Relaxed structures: GeSiO4

One point defect at a time was put into GeSiO4: O vacancy (site 3 of 4); Li interstitial. The perfect cell has 24 atoms. Its lattice was held, and the atoms relaxed.

A neutral O vacancy (site 3 of 4) in GeSiO4 (P21), 24-atom cell, relaxed in PBEsol (Quantum ESPRESSO):
23
Lattice="-4.9909 5.0283 -0.0103 -4.9909 -5.0283 -0.0103 -4.9762 0 7.0179" pbc="T T T"
O -5.244 0.655 0.512
O -5.023 -4.405 0.596
Ge -5.34 3.941 0.817
Ge -5.212 -1.049 0.917
O -6.858 -1.552 1.215
O -6.993 3.866 1.368
O -9.332 -1.641 2.121
O -4.357 -1.157 2.443
Si -7.775 -1.472 2.563
Si -7.752 3.938 2.822
O -7.524 -0.07 3.343
O -7.477 -2.746 3.509
O -7.428 2.592 3.667
Si -7.211 -4.197 4.191
Si -7.188 1.15 4.359
O -10.61 0.758 4.597
O -5.623 1.033 4.782
O -13.002 0.826 5.618
O -8.086 1.083 5.719
Ge -9.781 1.395 6.01
Ge -9.579 -3.607 6.12
O -10.103 3.112 6.296
O -9.558 -1.894 6.522

A neutral Li interstitial in GeSiO4 (P21), 24-atom cell, relaxed in PBEsol (Quantum ESPRESSO):
25
Lattice="-4.9909 5.0283 -0.0103 -4.9909 -5.0283 -0.0103 -4.9762 0 7.0179" pbc="T T T"
O -5.078 -4.206 0.62
O -5.029 0.77 0.624
Ge -5.287 -0.968 0.931
Ge -5.309 4.123 0.906
O -7.056 -1.265 1.247
O -7.021 3.865 1.247
O -4.399 -1.541 2.351
O -9.465 -1.406 2.36
Si -7.875 -1.577 2.648
Si -7.783 3.438 2.63
O -7.373 1.923 3.036
O -7.602 -3.109 3.118
O -7.456 -0.584 3.866
O -7.427 4.408 3.915
Si -7.146 -4.082 4.327
Si -7.079 0.935 4.288
O -10.541 1.12 4.61
O -5.496 0.945 4.67
O -7.9 1.472 5.615
O -7.935 -3.784 5.737
Ge -9.651 -3.471 6.084
Ge -9.657 1.553 6.085
Li -12.523 -1.628 6.246
O -10.16 -1.769 6.326
O -9.605 3.332 6.469
